Computed properties of NiAl7 (I4/mmm)

The starting structure is that of Al (Fm-3m), with 1/8 of the Al replaced by Ni in one ordered arrangement.

We optimised the atoms and lattice with plane-wave PBEsol in our DFT code, keeping the symmetry. For comparison we relaxed it with the machine-learned potential MACE-MPA-0.

Computing times, on virtual CPUs of a shared Intel Xeon (Granite Rapids) server
Method | k-points | One run
PBEsol (our DFT code) | 9×9×9 | 32 s on 1 CPU
r2SCAN (VASP) | 9×9×9 | not given
MACE-MPA-0 | n/a | under 1 s on 1 CPU
One run is the wall time to compute the 8-atom cell from scratch, at fixed geometry with those k-points, plus any analysis of its bands, orbitals and charges, which differs between methods.

The density of states is a broadened average over interpolated bands, and can be 20% or more from the value at the Fermi level itself. The properties listed below are for a state with no moment on Ni.

The crystal is tetragonal (I4/mmm). Its primitive cell in extended XYZ format, in Å:
8
Lattice="0 -3.921 0 -3.921 0 0 1.9605 -1.9605 -7.7857" pbc="T T T"
Al 0 -3.921 -3.936
Al -1.961 -1.961 -3.849
Al 0 -1.961 -5.973
Al -1.961 -3.921 -1.812
Al -1.961 -3.921 -5.973
Al -1.961 -1.961 0
Al 0 -1.961 -1.812
Ni 0 0 0

Property | Method and value
Formation energy (eV/atom) | PBEsol gives −0.130, MACE-MPA-0 gives −0.102
Bulk modulus (GPa) | PBEsol gives 100, MACE-MPA-0 gives 98
Density of states within 0.4 eV of E_F (states/eV per atom) | PBEsol gives 0.35
Shear modulus (GPa) | PBEsol gives 56, MACE-MPA-0 gives 26

At 0 K, PBEsol finds no imaginary vibration at the zone centre.